Relaxed structures: Mg3Cd3S3Te2Se

One point defect at a time was put into Mg3Cd3S3Te2Se: Te-on-S antisite; Se-on-Te antisite. The perfect cell has 36 atoms. Its lattice was held, and the atoms relaxed.

A neutral Te-on-S antisite in Mg3Cd3S3Te2Se (P31m), 36-atom cell, relaxed in PBE (VASP):
36
Lattice="6.5077 3.7572 -7.0241 0 7.5145 7.0241 6.5077 -3.7572 7.0241" pbc="T T T"
S 4.296 2.462 -4.425
S 8.689 2.525 -4.422
Te 6.539 6.244 -4.436
Se 2.228 1.218 -0.917
Te 10.807 1.23 -0.922
Te 6.51 1.261 -0.854
Te 4.319 5 -0.785
Se 8.702 4.995 -0.767
Te 6.506 8.788 -0.785
Mg 4.211 2.421 0.16
Mg 8.689 2.626 0.166
Mg 6.633 6.19 0.153
S 6.543 -1.273 2.589
S 4.327 2.484 2.602
S 8.646 2.554 2.608
S 6.54 6.243 2.608
S 2.185 6.32 2.6
S 10.789 6.264 2.608
Cd 6.504 1.26 3.28
Cd 4.342 5.007 3.334
Cd 6.512 8.765 3.334
Cd 10.688 1.167 3.42
Cd 8.666 5.016 3.492
Cd 2.317 1.167 3.582
Te 6.507 1.297 6.102
Te 4.332 5.004 6.17
Se 8.675 5.011 6.188
Mg 6.643 -1.331 6.856
Mg 4.24 2.434 7.19
Mg 8.659 2.65 7.18
Mg 6.623 6.196 7.158
Mg 10.712 6.205 7.18
Mg 2.179 6.414 7.185
Cd 4.329 5.009 10.304
Cd 6.503 1.432 10.444
Cd 8.688 5.003 10.45

A neutral Se-on-Te antisite in Mg3Cd3S3Te2Se (P31m), 36-atom cell, relaxed in PBE (VASP):
{"group": "R3", "cell": {"a": 13.015, "c": 21.072}, "sites": [["Cd", "3a", 0, 0, 0.0648], ["Cd", "3a", 0, 0, 0.3971], ["Cd", "3a", 0, 0, 0.7247], ["Cd", "9b", 0.0011, 0.6674, 0.0574], ["Cd", "9b", 0.0012, 0.3334, 0.0645], ["Mg", "9b", 0.2085, 0.7709, 0.8823], ["Mg", "9b", 0.2105, 0.7712, 0.5475], ["Mg", "9b", 0.216, 0.117, 0.5517], ["S", "9b", 0.2184, 0.7759, 0.7659], ["S", "9b", 0.2193, 0.775, 0.1009], ["S", "9b", 0.2198, 0.7751, 0.4304], ["Se", "3a", 0, 0, 0.595], ["Se", "9b", 0.0005, 0.6696, 0.5954], ["Te", "3a", 0, 0, 0.2628], ["Te", "3a", 0, 0, 0.9299], ["Te", "9b", 0.0017, 0.3349, 0.2627]]}
